Relaxed structures from a DFT study of interstitial H in C (Fd-3m)

They can include metastable forms and reference structures, such as a clean host or a free molecule. Learned potentials proposed many of the starting structures, and made any amorphous part.

A periodic cell (C128H, charge +1), relaxed in r2SCAN:
129
Lattice="7.1195 -7.1195 0 7.1195 0 7.1195 0 -7.1195 7.1195" pbc="T T T"
C 6.659 -5.779 1.344
C 4.884 -4 1.344
C 3.107 -2.225 1.343
C 1.322 -0.444 1.337
C 7.551 -8.451 2.231
C 5.771 -6.67 2.233
C 3.992 -4.89 2.232
C 2.213 -3.11 2.233
C 6.663 -7.561 3.121
C 4.884 -5.779 3.122
C 8.437 -5.776 3.13
C 3.105 -4 3.121
C 6.66 -3.999 3.126
C 1.324 -2.22 3.121
C 4.885 -2.221 3.125
C 3.105 -0.445 3.13
C 7.551 -10.227 4.01
C 5.773 -8.453 4.008
C 9.33 -8.451 4.014
C 3.994 -6.67 4.01
C 7.551 -6.671 4.012
C 2.211 -4.888 4.009
C 5.771 -4.89 4.014
C 3.991 -3.11 4.012
C 6.663 -9.339 4.901
C 4.887 -7.563 4.895
C 8.444 -7.559 4.903
C 3.104 -5.778 4.896
C 6.669 -5.779 4.899
C 10.223 -5.777 4.904
C 1.323 -3.998 4.898
C 4.886 -3.997 4.902
C 8.442 -3.997 4.903
C 3.104 -2.218 4.901
C 6.664 -2.22 4.905
C 4.885 -0.441 4.903
C 7.544 -12.003 5.785
C 5.772 -10.231 5.79
C 9.326 -10.221 5.786
C 3.999 -8.463 5.78
C 7.553 -8.45 5.79
C 11.11 -8.447 5.793
C 2.213 -6.67 5.785
C 5.785 -6.676 5.779
C 9.333 -6.669 5.792
C 3.995 -4.89 5.786
C 7.553 -4.889 5.792
C 5.772 -3.108 5.794
C 6.659 -11.118 6.682
C 4.887 -9.344 6.681
C 8.443 -9.333 6.683
C 3.108 -7.589 6.665
C 6.669 -7.56 6.68
C 10.222 -7.558 6.682
C 1.302 -5.777 6.674
C 4.914 -5.783 6.667
C 8.445 -5.779 6.681
C 12.001 -5.78 6.684
C 3.102 -3.98 6.673
C 6.667 -3.998 6.681
C 10.223 -4.001 6.683
C 4.883 -2.217 6.682
C 8.443 -2.221 6.68
C 6.661 -0.439 6.68
H 3.142 -5.833 7.405
C 4.058 -6.734 7.529
C 7.546 -13.789 7.574
C 5.77 -12.009 7.572
C 9.277 -11.954 7.556
C 3.994 -10.232 7.571
C 7.544 -10.221 7.569
C 11.111 -10.225 7.572
C 2.215 -8.458 7.572
C 5.778 -8.453 7.569
C 9.332 -8.446 7.574
C 12.891 -8.448 7.571
C 7.555 -6.669 7.571
C 11.111 -6.671 7.573
C 5.779 -4.889 7.573
C 9.331 -4.89 7.572
C 7.553 -3.108 7.572
C 8.424 -11.099 8.476
C 6.662 -9.338 8.464
C 10.224 -9.335 8.463
C 4.897 -7.573 8.478
C 8.443 -7.557 8.463
C 12.004 -7.559 8.462
C 6.668 -5.78 8.463
C 10.224 -5.778 8.46
C 4.887 -3.996 8.458
C 8.444 -3.998 8.461
C 6.662 -2.22 8.46
C 3.077 -5.756 8.564
C 9.316 -13.803 9.366
C 7.545 -12.008 9.356
C 11.125 -11.994 9.367
C 5.771 -10.229 9.354
C 9.331 -10.222 9.356
C 12.893 -10.228 9.353
C 3.99 -8.454 9.356
C 7.552 -8.447 9.352
C 11.11 -8.445 9.352
C 5.777 -6.667 9.356
C 9.333 -6.667 9.35
C 7.553 -4.888 9.351
C 10.222 -11.112 10.249
C 8.443 -9.335 10.244
C 12 -9.338 10.239
C 6.665 -7.559 10.244
C 10.221 -7.557 10.242
C 4.888 -5.782 10.249
C 8.443 -5.779 10.24
C 6.665 -4 10.241
C 11.111 -13.79 11.137
C 9.33 -12.006 11.136
C 12.893 -12.008 11.132
C 7.551 -10.227 11.132
C 11.113 -10.228 11.133
C 5.774 -8.45 11.133
C 9.331 -8.448 11.133
C 7.552 -6.668 11.131
C 12.003 -11.121 12.022
C 10.223 -9.343 12.018
C 8.441 -7.559 12.021
C 6.661 -5.78 12.02
C 12.889 -13.788 12.912
C 11.112 -12.009 12.913
C 9.333 -10.231 12.912
C 7.552 -8.448 12.912

A periodic cell (C128H, atomic moments summing to 0.7 μB), relaxed in r2SCAN:
129
Lattice="7.1195 -7.1195 0 7.1195 0 7.1195 0 -7.1195 7.1195" pbc="T T T"
C 6.679 -5.788 1.333
C 4.908 -4.01 1.342
C 1.337 -0.46 1.328
C 3.153 -2.231 1.372
C 7.568 -8.457 2.225
C 5.787 -6.677 2.225
C 4.01 -4.9 2.23
C 2.236 -3.126 2.245
C 6.677 -7.567 3.115
C 4.899 -5.787 3.119
C 8.455 -5.783 3.115
C 3.123 -4.011 3.126
C 6.68 -4.002 3.12
C 1.34 -2.228 3.119
C 4.887 -2.221 3.106
C 3.113 -0.443 3.112
C 7.564 -10.234 4.005
C 5.784 -8.456 4.005
C 9.344 -8.454 4.005
C 4.004 -6.677 4.009
C 7.565 -6.674 4.004
C 2.225 -4.897 4.007
C 5.788 -4.894 4.009
C 4.008 -3.115 4.008
C 6.629 -2.19 4.848
C 6.678 -9.343 4.895
C 4.896 -7.566 4.897
C 8.456 -7.564 4.894
C 3.113 -5.789 4.898
C 6.679 -5.785 4.897
C 10.231 -5.781 4.894
C 1.337 -4.003 4.895
C 4.901 -4.002 4.898
C 8.458 -3.998 4.911
C 3.116 -2.224 4.895
C 4.877 -0.432 4.883
C 7.56 -12.008 5.781
C 5.785 -10.232 5.784
C 9.345 -10.233 5.784
C 4.004 -8.457 5.788
C 7.564 -8.452 5.786
C 11.119 -8.45 5.781
C 2.209 -6.68 5.783
C 5.783 -6.673 5.785
C 9.343 -6.675 5.785
C 4.005 -4.895 5.785
C 7.567 -4.893 5.788
C 5.79 -3.099 5.783
C 6.628 -0.396 6.639
C 6.677 -11.122 6.675
C 4.9 -9.347 6.678
C 8.456 -9.344 6.673
C 3.11 -7.579 6.676
C 6.675 -7.563 6.675
C 10.235 -7.564 6.675
C 1.333 -5.783 6.67
C 4.896 -5.783 6.675
C 8.459 -5.788 6.678
C 12.006 -5.774 6.672
C 3.116 -4.004 6.673
C 6.691 -3.998 6.676
C 10.273 -4.041 6.681
C 4.896 -2.221 6.671
C 8.662 -2.429 6.878
C 7.563 -13.798 7.549
C 12.908 -8.452 7.549
C 5.788 -12.016 7.565
C 9.341 -12.013 7.562
C 4.024 -10.245 7.576
C 7.564 -10.231 7.564
C 11.123 -10.231 7.562
C 2.272 -8.488 7.612
C 5.784 -8.453 7.564
C 9.342 -8.453 7.564
C 3.999 -6.676 7.561
C 7.564 -6.674 7.564
C 11.126 -6.677 7.565
C 5.787 -4.888 7.561
C 9.355 -4.913 7.575
C 7.597 -3.159 7.611
C 6.691 -2.224 8.448
C 8.454 -11.123 8.454
C 6.675 -9.343 8.454
C 10.235 -9.342 8.454
C 4.893 -7.563 8.451
C 8.456 -7.563 8.454
C 12.02 -7.567 8.452
C 3.112 -5.784 8.45
C 6.675 -5.781 8.451
C 10.242 -5.795 8.46
C 4.896 -4 8.451
C 8.462 -4.04 8.491
C 9.339 -13.795 9.339
C 7.565 -12.014 9.345
C 11.12 -12.01 9.34
C 5.787 -10.234 9.347
C 9.341 -10.231 9.344
C 12.906 -10.23 9.339
C 7.56 -8.45 9.34
C 11.124 -8.454 9.345
C 5.777 -6.667 9.333
C 9.345 -6.676 9.347
C 4.013 -8.457 9.354
C 7.566 -4.902 9.352
C 10.232 -11.12 10.234
C 8.452 -9.34 10.235
C 12.015 -9.343 10.233
C 6.664 -7.552 10.214
C 10.233 -7.567 10.239
C 4.889 -5.777 10.229
C 8.453 -5.775 10.225
C 6.675 -4.001 10.232
C 11.112 -13.787 11.118
C 9.34 -12.008 11.126
C 12.897 -12.002 11.119
C 7.563 -10.219 11.13
C 11.12 -10.23 11.126
C 9.328 -8.452 11.13
C 5.747 -8.447 11.088
C 7.558 -6.637 11.087
C 12.013 -11.12 12.014
C 10.231 -9.345 12.029
C 8.421 -7.517 11.968
C 6.665 -5.765 12.003
C 7.357 -8.249 12.701
C 12.866 -13.756 12.898
C 11.133 -12.023 12.907
C 9.392 -10.28 12.939
H 8.014 -8.894 13.35

A periodic cell (C128H, charge +1), relaxed in HSE06:
129
Lattice="7.1195 -7.1195 0 7.1195 0 7.1195 0 -7.1195 7.1195" pbc="T T T"
C 6.675 -5.774 1.332
C 4.903 -3.996 1.337
C 1.335 -0.44 1.338
C 3.146 -2.225 1.363
C 7.562 -8.442 2.226
C 5.783 -6.663 2.222
C 4.005 -4.884 2.225
C 2.229 -3.107 2.235
C 6.673 -7.551 3.113
C 4.896 -5.772 3.113
C 8.452 -5.772 3.112
C 3.118 -3.995 3.118
C 6.676 -3.993 3.113
C 1.335 -2.213 3.116
C 4.896 -2.212 3.113
C 3.113 -0.431 3.113
C 7.56 -10.219 4.002
C 5.781 -8.441 4.002
C 9.341 -8.44 4.003
C 4.002 -6.662 4.002
C 7.562 -6.662 4.002
C 2.222 -4.879 4.003
C 5.783 -4.882 4.003
C 4.003 -3.101 4.005
C 6.673 -9.329 4.892
C 4.894 -7.551 4.892
C 8.452 -7.551 4.892
C 3.115 -5.77 4.89
C 6.673 -5.772 4.892
C 10.231 -5.771 4.892
C 1.333 -3.989 4.891
C 4.894 -3.992 4.892
C 8.453 -3.997 4.895
C 3.113 -2.211 4.892
C 6.657 -2.217 4.873
C 4.883 -0.425 4.887
C 7.558 -11.995 5.779
C 5.782 -10.22 5.781
C 9.34 -10.219 5.781
C 4.005 -8.442 5.783
C 7.561 -8.44 5.781
C 11.117 -8.439 5.78
C 2.216 -6.653 5.779
C 5.782 -6.661 5.782
C 9.341 -6.662 5.781
C 4.001 -4.88 5.782
C 7.562 -4.885 5.783
C 5.778 -3.1 5.784
C 6.673 -11.109 6.671
C 4.898 -9.332 6.674
C 8.452 -9.33 6.671
C 3.12 -7.557 6.673
C 6.673 -7.551 6.671
C 10.231 -7.551 6.672
C 1.331 -5.767 6.669
C 4.893 -5.771 6.669
C 8.454 -5.774 6.672
C 12.008 -5.765 6.671
C 3.112 -3.99 6.67
C 6.672 -3.994 6.668
C 10.254 -4.012 6.68
C 4.889 -2.21 6.67
C 6.638 -0.403 6.663
C 8.567 -2.351 6.795
C 7.564 -13.782 7.554
C 5.786 -12.002 7.561
C 9.34 -11.999 7.561
C 4.018 -10.229 7.569
C 7.561 -10.22 7.56
C 11.118 -10.22 7.56
C 2.27 -8.459 7.616
C 5.783 -8.44 7.561
C 9.34 -8.441 7.56
C 12.894 -8.44 7.557
C 4.001 -6.659 7.562
C 7.561 -6.661 7.56
C 11.121 -6.662 7.561
C 5.779 -4.88 7.561
C 9.347 -4.891 7.565
C 7.553 -3.117 7.579
C 8.453 -7.55 8.449
C 3.111 -5.77 8.45
C 6.672 -5.768 8.447
C 4.89 -3.989 8.449
C 8.452 -11.11 8.45
C 6.674 -9.33 8.45
C 10.231 -9.33 8.45
C 4.894 -7.55 8.45
C 12.011 -7.55 8.451
C 10.237 -5.775 8.454
C 8.462 -4.004 8.465
C 6.673 -2.205 8.453
C 9.342 -13.78 9.342
C 7.564 -12.002 9.341
C 11.118 -11.998 9.339
C 5.787 -10.221 9.343
C 9.34 -10.22 9.339
C 12.897 -10.218 9.34
C 7.559 -8.438 9.337
C 11.119 -8.441 9.34
C 5.777 -6.655 9.335
C 9.341 -6.66 9.339
C 7.558 -4.878 9.339
C 4.013 -8.44 9.352
C 10.23 -11.109 10.231
C 8.451 -9.329 10.227
C 12.01 -9.327 10.231
C 6.667 -7.542 10.218
C 10.233 -7.548 10.229
C 4.889 -5.766 10.227
C 8.454 -5.759 10.22
C 6.671 -3.985 10.229
C 11.116 -13.776 11.118
C 9.341 -12.002 11.121
C 12.894 -11.991 11.116
C 7.567 -10.22 11.12
C 11.117 -10.218 11.12
C 5.769 -8.432 11.107
C 9.333 -8.438 11.114
C 7.547 -6.629 11.09
C 12.01 -11.106 12.01
C 10.23 -9.326 12.017
C 8.437 -7.502 11.957
C 6.664 -5.754 12.003
C 7.426 -8.323 12.778
C 12.879 -13.758 12.891
C 11.125 -12.004 12.9
C 9.367 -10.253 12.908
H 8.397 -8.471 13.367

A periodic cell (C128H, net moment 1 μB), relaxed in HSE06:
129
Lattice="7.1195 -7.1195 0 7.1195 0 7.1195 0 -7.1195 7.1195" pbc="T T T"
C 4.858 -3.967 1.341
C 3.124 -2.232 1.332
C 1.384 -0.491 1.302
C 6.473 -5.578 1.539
C 7.565 -8.447 2.209
C 3.985 -4.883 2.236
C 2.221 -3.111 2.225
C 5.737 -6.641 2.271
C 6.674 -7.548 3.109
C 8.439 -5.782 3.109
C 3.105 -3.997 3.121
C 1.333 -2.219 3.112
C 4.89 -2.213 3.12
C 3.11 -0.441 3.112
C 4.86 -5.777 3.15
C 6.669 -3.967 3.152
C 7.564 -10.232 4.005
C 5.787 -8.451 3.999
C 9.34 -8.45 4.004
C 3.995 -6.671 4.013
C 7.56 -6.67 4.005
C 2.221 -4.893 4.007
C 5.772 -4.883 4.023
C 3.999 -3.108 4.01
C 6.675 -9.344 4.893
C 4.898 -7.564 4.891
C 8.453 -7.561 4.895
C 3.125 -5.787 4.886
C 6.672 -5.78 4.898
C 10.235 -5.784 4.894
C 1.332 -4.006 4.899
C 4.89 -3.997 4.906
C 8.455 -4.008 4.892
C 3.111 -2.221 4.898
C 6.678 -2.234 4.885
C 4.898 -0.441 4.899
C 2.26 -6.68 5.748
C 7.565 -12.028 5.79
C 5.787 -10.238 5.787
C 9.339 -10.234 5.788
C 4.015 -8.461 5.777
C 7.562 -8.454 5.784
C 11.123 -8.45 5.787
C 5.784 -6.674 5.784
C 9.343 -6.672 5.785
C 4.001 -4.893 5.787
C 7.564 -4.895 5.785
C 5.783 -3.112 5.788
C 1.383 -5.817 6.626
C 6.709 -0.492 6.625
C 6.674 -11.129 6.689
C 4.898 -9.346 6.674
C 8.453 -9.343 6.677
C 3.135 -7.575 6.662
C 6.675 -7.564 6.673
C 10.235 -7.561 6.677
C 4.895 -5.784 6.674
C 8.455 -5.783 6.676
C 12.021 -5.782 6.69
C 3.11 -4.006 6.678
C 6.675 -4.005 6.675
C 10.238 -4.007 6.673
C 4.898 -2.219 6.677
C 8.466 -2.243 6.663
C 0.647 -6.879 7.359
C 5.736 -11.965 7.598
C 9.337 -12.029 7.563
C 3.994 -10.225 7.567
C 7.559 -10.233 7.568
C 11.123 -10.233 7.564
C 2.26 -8.49 7.557
C 5.784 -8.453 7.563
C 9.343 -8.453 7.566
C 12.919 -8.448 7.562
C 4.008 -6.678 7.56
C 7.562 -6.674 7.563
C 11.123 -6.67 7.567
C 5.783 -4.895 7.564
C 9.343 -4.894 7.564
C 7.567 -3.118 7.561
H 7.12 -13.343 8.005
C 3.116 -5.787 8.45
C 8.44 -11.128 8.455
C 6.672 -9.338 8.458
C 10.236 -9.344 8.453
C 4.896 -7.564 8.454
C 8.455 -7.561 8.454
C 12.021 -7.549 8.455
C 6.677 -5.782 8.454
C 10.231 -5.78 8.458
C 4.895 -4.005 8.453
C 8.455 -4.004 8.454
C 6.679 -2.224 8.451
C 9.337 -13.793 9.329
C 11.123 -12.016 9.342
C 9.341 -10.238 9.341
C 12.906 -10.234 9.341
C 4.001 -8.45 9.344
C 7.564 -8.452 9.343
C 11.128 -8.451 9.34
C 5.784 -6.673 9.342
C 9.343 -6.674 9.345
C 7.564 -4.893 9.345
C 7.53 -11.964 9.393
C 5.773 -10.215 9.355
C 10.235 -11.126 10.231
C 8.455 -9.346 10.23
C 12.019 -9.344 10.23
C 6.675 -7.563 10.232
C 10.238 -7.564 10.231
C 4.896 -5.786 10.233
C 8.455 -5.783 10.233
C 6.676 -4.003 10.235
C 11.122 -13.792 11.124
C 9.341 -12.017 11.119
C 12.905 -12.016 11.123
C 7.561 -10.224 11.133
C 11.127 -10.236 11.121
C 5.784 -8.45 11.126
C 9.35 -8.46 11.112
C 7.567 -6.678 11.119
C 12.019 -11.127 12.014
C 10.24 -9.35 12.008
C 8.466 -7.575 11.995
C 6.679 -5.787 12.013
C 12.918 -13.795 12.909
C 11.129 -12.017 12.906
C 9.349 -10.245 12.897
C 7.57 -8.49 12.866

A periodic cell (C128H, charge -1), relaxed in HSE06:
129
Lattice="7.1195 -7.1195 0 7.1195 0 7.1195 0 -7.1195 7.1195" pbc="T T T"
C 4.857 -3.967 1.335
C 3.127 -2.234 1.329
C 1.382 -0.491 1.287
C 6.46 -5.556 1.56
C 7.567 -8.442 2.205
C 3.986 -4.883 2.236
C 2.221 -3.111 2.224
C 5.738 -6.626 2.271
C 6.673 -7.545 3.103
C 8.437 -5.779 3.104
C 3.104 -3.998 3.12
C 1.331 -2.217 3.109
C 4.891 -2.213 3.119
C 3.108 -0.439 3.109
C 4.859 -5.784 3.151
C 6.673 -3.965 3.153
C 7.565 -10.232 4.004
C 5.789 -8.449 3.998
C 9.34 -8.449 4.003
C 3.993 -6.669 4.014
C 7.559 -6.669 4.001
C 2.222 -4.894 4.008
C 5.772 -4.882 4.022
C 3.999 -3.108 4.01
C 6.675 -9.345 4.893
C 4.898 -7.564 4.891
C 8.453 -7.56 4.893
C 3.127 -5.789 4.885
C 6.671 -5.779 4.897
C 10.236 -5.783 4.894
C 1.331 -4.008 4.9
C 4.89 -3.998 4.906
C 8.455 -4.006 4.892
C 3.111 -2.221 4.898
C 6.681 -2.236 4.882
C 4.9 -0.44 4.899
C 2.26 -6.674 5.748
C 7.566 -12.032 5.795
C 5.789 -10.24 5.79
C 9.339 -10.235 5.789
C 4.015 -8.46 5.778
C 7.563 -8.454 5.783
C 11.124 -8.45 5.787
C 5.784 -6.673 5.784
C 9.344 -6.672 5.785
C 4 -4.893 5.786
C 7.563 -4.895 5.784
C 5.784 -3.111 5.787
C 1.38 -5.831 6.628
C 6.723 -0.492 6.625
C 6.673 -11.135 6.693
C 4.897 -9.347 6.674
C 8.452 -9.344 6.678
C 3.134 -7.575 6.663
C 6.674 -7.564 6.673
C 10.237 -7.561 6.677
C 4.895 -5.784 6.674
C 8.455 -5.783 6.675
C 12.028 -5.782 6.693
C 3.108 -4.009 6.68
C 6.676 -4.004 6.675
C 10.239 -4.006 6.674
C 4.9 -2.218 6.678
C 8.466 -2.242 6.662
C 0.661 -6.902 7.339
C 5.738 -11.965 7.612
C 9.33 -12.032 7.563
C 3.992 -10.223 7.57
C 7.558 -10.236 7.569
C 11.123 -10.233 7.563
C 2.262 -8.491 7.563
C 5.784 -8.454 7.564
C 9.344 -8.453 7.565
C 12.922 -8.443 7.56
C 4.007 -6.678 7.559
C 7.563 -6.674 7.563
C 11.128 -6.669 7.568
C 5.783 -4.894 7.563
C 9.344 -4.894 7.564
C 7.567 -3.116 7.56
H 7.119 -13.347 8.009
C 3.112 -5.788 8.449
C 6.679 -2.22 8.449
C 8.437 -11.133 8.457
C 6.671 -9.339 8.459
C 10.236 -9.344 8.454
C 4.895 -7.564 8.453
C 8.455 -7.562 8.454
C 12.027 -7.546 8.455
C 6.676 -5.782 8.454
C 10.232 -5.78 8.458
C 4.894 -4.004 8.453
C 8.455 -4.004 8.453
C 9.331 -13.794 9.325
C 11.121 -12.017 9.342
C 9.339 -10.239 9.34
C 12.906 -10.233 9.34
C 4.001 -8.451 9.344
C 7.564 -8.453 9.343
C 11.13 -8.449 9.339
C 5.784 -6.674 9.342
C 9.344 -6.673 9.345
C 7.564 -4.893 9.345
C 7.516 -11.964 9.393
C 5.773 -10.216 9.355
C 10.234 -11.126 10.231
C 8.455 -9.346 10.232
C 12.019 -9.342 10.229
C 6.675 -7.563 10.233
C 10.239 -7.564 10.232
C 4.895 -5.786 10.233
C 8.455 -5.784 10.234
C 6.676 -4.003 10.235
C 11.122 -13.794 11.124
C 9.339 -12.017 11.118
C 12.906 -12.017 11.125
C 7.558 -10.221 11.136
C 11.128 -10.236 11.121
C 5.784 -8.451 11.126
C 9.349 -8.459 11.112
C 7.568 -6.679 11.12
C 12.019 -11.127 12.016
C 10.24 -9.349 12.008
C 8.467 -7.575 11.996
C 6.68 -5.789 12.017
C 12.921 -13.797 12.913
C 11.131 -12.018 12.909
C 9.348 -10.245 12.898
C 7.566 -8.492 12.865

A periodic cell (C128H, charge -1), relaxed in HSE06:
129
Lattice="7.1195 -7.1195 0 7.1195 0 7.1195 0 -7.1195 7.1195" pbc="T T T"
C 4.887 -4 1.304
C 3.114 -2.225 1.326
C 1.369 -0.481 1.302
C 6.899 -6.008 1.556
C 7.559 -8.475 2.22
H 7.511 -6.612 2.16
C 4.003 -4.889 2.213
C 2.222 -3.115 2.22
C 5.747 -6.705 2.253
C 6.64 -7.601 3.149
C 4.887 -5.782 3.107
C 8.489 -5.753 3.149
C 3.113 -4.004 3.107
C 6.672 -3.996 3.108
C 1.332 -2.229 3.111
C 4.893 -2.225 3.107
C 3.119 -0.443 3.111
C 7.558 -10.234 4.003
C 5.774 -8.47 4.018
C 9.338 -8.451 4
C 3.998 -6.67 4.001
C 7.558 -6.671 4.024
C 2.22 -4.891 4.001
C 5.781 -4.892 3.998
C 3.999 -3.113 3.998
C 6.667 -9.345 4.894
C 4.889 -7.564 4.894
C 8.451 -7.562 4.898
C 3.112 -5.783 4.89
C 6.671 -5.781 4.897
C 10.233 -5.777 4.893
C 1.327 -4.005 4.893
C 4.892 -4.003 4.889
C 8.454 -4 4.894
C 3.111 -2.222 4.89
C 6.673 -2.222 4.89
C 4.894 -0.439 4.892
C 7.551 -12.01 5.785
C 5.786 -10.224 5.773
C 9.337 -10.233 5.781
C 7.558 -8.455 5.783
C 4 -8.45 5.78
C 11.119 -8.45 5.78
C 2.222 -6.671 5.778
C 5.778 -6.672 5.783
C 9.342 -6.672 5.782
C 4 -4.892 5.78
C 7.56 -4.891 5.783
C 5.779 -3.112 5.78
C 6.644 -11.122 6.669
C 4.89 -9.341 6.669
C 8.447 -9.345 6.673
C 3.116 -7.565 6.668
C 6.671 -7.563 6.672
C 10.233 -7.559 6.673
C 1.33 -5.784 6.665
C 4.892 -5.782 6.671
C 8.452 -5.782 6.671
C 12.008 -5.755 6.668
C 3.11 -4.003 6.671
C 6.672 -4.003 6.67
C 10.229 -4.001 6.669
C 4.892 -2.221 6.67
C 8.454 -2.226 6.668
C 6.672 -0.44 6.664
C 7.594 -13.827 7.526
C 5.701 -11.937 7.487
C 9.337 -12.013 7.561
C 3.99 -10.222 7.565
C 7.55 -10.237 7.559
C 11.119 -10.231 7.56
C 2.239 -8.473 7.554
C 5.779 -8.453 7.56
C 9.339 -8.452 7.559
C 12.9 -8.45 7.56
C 4.002 -6.672 7.559
C 7.56 -6.673 7.56
C 11.123 -6.664 7.557
C 5.78 -4.892 7.561
C 9.34 -4.892 7.56
C 7.559 -3.115 7.559
C 6.67 -9.345 8.449
C 4.893 -7.563 8.449
C 12.006 -7.558 8.449
C 3.118 -5.781 8.45
C 6.672 -5.783 8.45
C 10.235 -5.78 8.448
C 8.452 -4.004 8.449
C 6.671 -2.229 8.448
C 8.449 -11.117 8.452
C 10.23 -9.341 8.451
C 8.452 -7.562 8.451
C 4.891 -4.003 8.451
C 9.362 -13.791 9.34
C 11.122 -12.011 9.341
C 5.777 -10.236 9.332
C 9.341 -10.229 9.338
C 12.898 -10.234 9.34
C 4.002 -8.454 9.339
C 7.558 -8.452 9.339
C 11.118 -8.453 9.337
C 5.78 -6.672 9.34
C 9.34 -6.67 9.339
C 7.559 -4.892 9.34
C 7.594 -11.978 9.376
C 10.235 -11.119 10.233
C 8.451 -9.34 10.229
C 12.008 -9.345 10.232
C 6.672 -7.562 10.231
C 10.23 -7.561 10.229
C 4.893 -5.782 10.231
C 8.451 -5.782 10.23
C 6.67 -4.004 10.231
C 11.121 -13.791 11.122
C 9.359 -12.005 11.14
C 12.898 -12.011 11.121
C 7.558 -10.229 11.121
C 11.12 -10.231 11.118
C 5.779 -8.452 11.119
C 9.339 -8.451 11.119
C 7.559 -6.67 11.12
C 12.01 -11.12 12.009
C 10.231 -9.341 12.009
C 8.451 -7.562 12.008
C 6.67 -5.781 12.013
C 12.896 -13.783 12.904
C 11.11 -12.017 12.891
C 9.337 -10.232 12.9
C 7.558 -8.454 12.897

A periodic cell (C128H, charge +1), relaxed in DD-RSH-CAM:
129
Lattice="7.1195 -7.1195 0 7.1195 0 7.1195 0 -7.1195 7.1195" pbc="T T T"
C 6.675 -5.774 1.332
C 4.903 -3.996 1.337
C 1.335 -0.44 1.338
C 3.146 -2.225 1.363
C 7.561 -8.442 2.226
C 5.783 -6.663 2.222
C 4.005 -4.884 2.225
C 2.229 -3.107 2.235
C 6.673 -7.551 3.113
C 4.896 -5.772 3.113
C 8.453 -5.772 3.112
C 3.119 -3.994 3.118
C 6.676 -3.993 3.113
C 1.335 -2.213 3.116
C 4.896 -2.212 3.113
C 3.113 -0.431 3.113
C 7.56 -10.219 4.002
C 5.781 -8.441 4.002
C 9.341 -8.44 4.003
C 4.002 -6.662 4.002
C 7.562 -6.662 4.002
C 2.222 -4.879 4.003
C 5.783 -4.882 4.003
C 4.003 -3.101 4.005
C 6.673 -9.329 4.892
C 4.894 -7.551 4.892
C 8.452 -7.551 4.892
C 3.115 -5.77 4.89
C 6.673 -5.772 4.892
C 10.231 -5.771 4.892
C 1.333 -3.989 4.891
C 4.894 -3.992 4.891
C 8.453 -3.997 4.895
C 3.113 -2.211 4.892
C 6.657 -2.217 4.873
C 4.883 -0.425 4.887
C 7.558 -11.995 5.779
C 5.782 -10.22 5.781
C 9.34 -10.219 5.781
C 4.005 -8.442 5.783
C 7.561 -8.44 5.781
C 11.117 -8.439 5.78
C 2.215 -6.653 5.779
C 5.782 -6.661 5.782
C 9.341 -6.662 5.781
C 4.001 -4.88 5.782
C 7.561 -4.885 5.782
C 5.778 -3.1 5.784
C 6.673 -11.109 6.671
C 4.898 -9.332 6.674
C 8.452 -9.33 6.671
C 3.12 -7.558 6.673
C 6.673 -7.551 6.671
C 10.231 -7.551 6.672
C 1.331 -5.767 6.669
C 4.893 -5.771 6.669
C 8.454 -5.774 6.672
C 12.008 -5.765 6.671
C 3.112 -3.99 6.67
C 6.672 -3.994 6.668
C 10.254 -4.012 6.68
C 4.889 -2.21 6.67
C 6.638 -0.403 6.663
C 8.568 -2.353 6.796
C 7.564 -13.782 7.554
C 5.786 -12.002 7.561
C 9.34 -11.999 7.561
C 4.018 -10.229 7.569
C 7.561 -10.22 7.56
C 11.118 -10.22 7.56
C 2.271 -8.459 7.617
C 5.783 -8.44 7.561
C 9.34 -8.441 7.56
C 12.894 -8.44 7.557
C 4.001 -6.659 7.562
C 7.561 -6.661 7.56
C 11.121 -6.662 7.561
C 5.779 -4.88 7.561
C 9.347 -4.891 7.565
C 7.553 -3.117 7.579
C 8.453 -7.55 8.449
C 3.111 -5.77 8.45
C 6.672 -5.768 8.447
C 4.891 -3.989 8.449
C 8.452 -11.11 8.45
C 6.674 -9.33 8.45
C 10.231 -9.33 8.45
C 4.894 -7.55 8.45
C 12.011 -7.549 8.451
C 10.237 -5.775 8.454
C 8.463 -4.004 8.465
C 6.673 -2.205 8.453
C 9.342 -13.78 9.342
C 7.564 -12.002 9.341
C 11.118 -11.998 9.339
C 5.787 -10.221 9.343
C 9.34 -10.22 9.339
C 12.897 -10.218 9.34
C 7.559 -8.438 9.337
C 11.119 -8.441 9.34
C 5.777 -6.655 9.334
C 9.341 -6.66 9.339
C 7.558 -4.878 9.339
C 4.013 -8.44 9.352
C 10.23 -11.109 10.231
C 8.451 -9.329 10.227
C 12.01 -9.327 10.231
C 6.667 -7.542 10.218
C 10.233 -7.548 10.229
C 4.889 -5.766 10.227
C 8.454 -5.759 10.22
C 6.671 -3.985 10.229
C 11.116 -13.776 11.118
C 9.341 -12.002 11.121
C 12.894 -11.991 11.116
C 7.567 -10.22 11.12
C 11.116 -10.218 11.12
C 5.769 -8.432 11.107
C 9.332 -8.438 11.114
C 7.547 -6.628 11.09
C 12.01 -11.105 12.01
C 10.23 -9.326 12.017
C 8.437 -7.501 11.956
C 6.664 -5.754 12.003
C 7.425 -8.322 12.777
C 12.878 -13.758 12.891
C 11.125 -12.004 12.901
C 9.367 -10.253 12.908
H 8.395 -8.473 13.366
